Relaxed structures: LaAgO2

Biaxial strain was applied to LaAgO2 in the (0001) plane. Positive strain is tensile. The atoms and the rest of the lattice relaxed, so that the only stress is the imposed one.

LaAgO2 (P-6m2), -1.5% biaxial strain in the (0001) plane, relaxed in PBE (Quantum ESPRESSO):
{"group": "P-6m2", "cell": {"a": 4.14, "c": 4.861}, "sites": [["Ag", "1f", "2/3", "1/3", 0.5], ["La", "1a", 0, 0, 0], ["O", "1b", 0, 0, 0.5], ["O", "1e", "2/3", "1/3", 0]]}

LaAgO2 (P-6m2), -3% biaxial strain in the (0001) plane, relaxed in PBE (Quantum ESPRESSO):
{"group": "P-6m2", "cell": {"a": 4.076, "c": 4.914}, "sites": [["Ag", "1f", "2/3", "1/3", 0.5], ["La", "1a", 0, 0, 0], ["O", "1b", 0, 0, 0.5], ["O", "1e", "2/3", "1/3", 0]]}

LaAgO2 (P-6m2), -4.5% biaxial strain in the (0001) plane, relaxed in PBE (Quantum ESPRESSO):
{"group": "P-6m2", "cell": {"a": 4.013, "c": 4.97}, "sites": [["Ag", "1f", "2/3", "1/3", 0.5], ["La", "1a", 0, 0, 0], ["O", "1b", 0, 0, 0.5], ["O", "1e", "2/3", "1/3", 0]]}

LaAgO2 (P-6m2), -4.5% biaxial strain in the (0001) plane, other dimensions held, relaxed in PBE (Quantum ESPRESSO):
{"group": "P-6m2", "cell": {"a": 4.013, "c": 4.81}, "sites": [["Ag", "1f", "2/3", "1/3", 0.5], ["La", "1a", 0, 0, 0], ["O", "1b", 0, 0, 0.5], ["O", "1e", "2/3", "1/3", 0]]}
